Relaxed structures: Sn

Biaxial strain was applied to pure Sn in the (001) plane. Positive strain is tensile. The atoms and the rest of the lattice relaxed, so that the only stress is the imposed one.

Sn (Fd-3m), -1% biaxial strain in the (001) plane, relaxed in PBEsol (GPAW):
{"group": "I4_1/amd", "origin": 2, "cell": {"a": 4.566, "c": 6.591}, "sites": [["Sn", "4a", 0, 0.25, 0.875]]}

Sn (Fd-3m), -1% biaxial strain in the (001) plane, relaxed in PBE (VASP):
{"group": "I4_1/amd", "origin": 2, "cell": {"a": 4.657, "c": 6.721}, "sites": [["Sn", "4a", 0, 0.25, 0.875]]}

Sn (Fd-3m), -1% biaxial strain in the (001) plane, relaxed in LAK (VASP):
{"group": "I4_1/amd", "origin": 2, "cell": {"a": 4.71, "c": 6.783}, "sites": [["Sn", "4a", 0, 0.25, 0.875]]}

Sn (Fd-3m), -1% biaxial strain in the (001) plane, relaxed in PBE+D3(BJ) (CP2K):
{"group": "I4_1/amd", "origin": 2, "cell": {"a": 4.617, "c": 6.661}, "sites": [["Sn", "4a", 0, 0.25, 0.875]]}

Sn (Fd-3m), -0.5% biaxial strain in the (001) plane, relaxed in PBEsol (GPAW):
{"group": "I4_1/amd", "origin": 2, "cell": {"a": 4.589, "c": 6.557}, "sites": [["Sn", "4a", 0, 0.25, 0.875]]}

Sn (Fd-3m), -0.5% biaxial strain in the (001) plane, relaxed in PBE (VASP):
{"group": "I4_1/amd", "origin": 2, "cell": {"a": 4.681, "c": 6.688}, "sites": [["Sn", "4a", 0, 0.25, 0.875]]}

Sn (Fd-3m), -0.5% biaxial strain in the (001) plane, relaxed in LAK (VASP):
{"group": "I4_1/amd", "origin": 2, "cell": {"a": 4.734, "c": 6.755}, "sites": [["Sn", "4a", 0, 0.25, 0.875]]}

Sn (Fd-3m), -0.5% biaxial strain in the (001) plane, relaxed in PBE+D3(BJ) (CP2K):
{"group": "I4_1/amd", "origin": 2, "cell": {"a": 4.64, "c": 6.629}, "sites": [["Sn", "4a", 0, 0.25, 0.875]]}

Sn (Fd-3m), +0.5% biaxial strain in the (001) plane, relaxed in PBEsol (GPAW):
{"group": "I4_1/amd", "origin": 2, "cell": {"a": 4.635, "c": 6.489}, "sites": [["Sn", "4a", 0, 0.25, 0.875]]}

Sn (Fd-3m), +0.5% biaxial strain in the (001) plane, relaxed in PBE (VASP):
{"group": "I4_1/amd", "origin": 2, "cell": {"a": 4.728, "c": 6.621}, "sites": [["Sn", "4a", 0, 0.25, 0.875]]}

Sn (Fd-3m), +0.5% biaxial strain in the (001) plane, relaxed in LAK (VASP):
{"group": "I4_1/amd", "origin": 2, "cell": {"a": 4.781, "c": 6.698}, "sites": [["Sn", "4a", 0, 0.25, 0.875]]}

Sn (Fd-3m), +0.5% biaxial strain in the (001) plane, relaxed in PBE+D3(BJ) (CP2K):
{"group": "I4_1/amd", "origin": 2, "cell": {"a": 4.687, "c": 6.564}, "sites": [["Sn", "4a", 0, 0.25, 0.875]]}

Sn (Fd-3m), +1% biaxial strain in the (001) plane, relaxed in PBEsol (GPAW):
{"group": "I4_1/amd", "origin": 2, "cell": {"a": 4.658, "c": 6.455}, "sites": [["Sn", "4a", 0, 0.25, 0.875]]}

Sn (Fd-3m), +1% biaxial strain in the (001) plane, relaxed in PBE (VASP):
{"group": "I4_1/amd", "origin": 2, "cell": {"a": 4.751, "c": 6.588}, "sites": [["Sn", "4a", 0, 0.25, 0.875]]}

Sn (Fd-3m), +1% biaxial strain in the (001) plane, relaxed in LAK (VASP):
{"group": "I4_1/amd", "origin": 2, "cell": {"a": 4.805, "c": 6.67}, "sites": [["Sn", "4a", 0, 0.25, 0.875]]}

Sn (Fd-3m), +1% biaxial strain in the (001) plane, relaxed in PBE+D3(BJ) (CP2K):
{"group": "I4_1/amd", "origin": 2, "cell": {"a": 4.71, "c": 6.532}, "sites": [["Sn", "4a", 0, 0.25, 0.875]]}

Sn (Fd-3m), +1% biaxial strain in the (001) plane, other dimensions held, relaxed in PBEsol (GPAW):
{"group": "I4_1/amd", "origin": 2, "cell": {"a": 4.658, "c": 6.523}, "sites": [["Sn", "4a", 0, 0.25, 0.875]]}

Sn (Fd-3m), +1% biaxial strain in the (001) plane, other dimensions held, relaxed in PBE (VASP):
{"group": "I4_1/amd", "origin": 2, "cell": {"a": 4.751, "c": 6.653}, "sites": [["Sn", "4a", 0, 0.25, 0.875]]}

Sn (Fd-3m), +1% biaxial strain in the (001) plane, other dimensions held, relaxed in LAK (VASP):
{"group": "I4_1/amd", "origin": 2, "cell": {"a": 4.805, "c": 6.728}, "sites": [["Sn", "4a", 0, 0.25, 0.875]]}

Sn (Fd-3m), +1% biaxial strain in the (001) plane, other dimensions held, relaxed in PBE+D3(BJ) (CP2K):
{"group": "I4_1/amd", "origin": 2, "cell": {"a": 4.71, "c": 6.596}, "sites": [["Sn", "4a", 0, 0.25, 0.875]]}
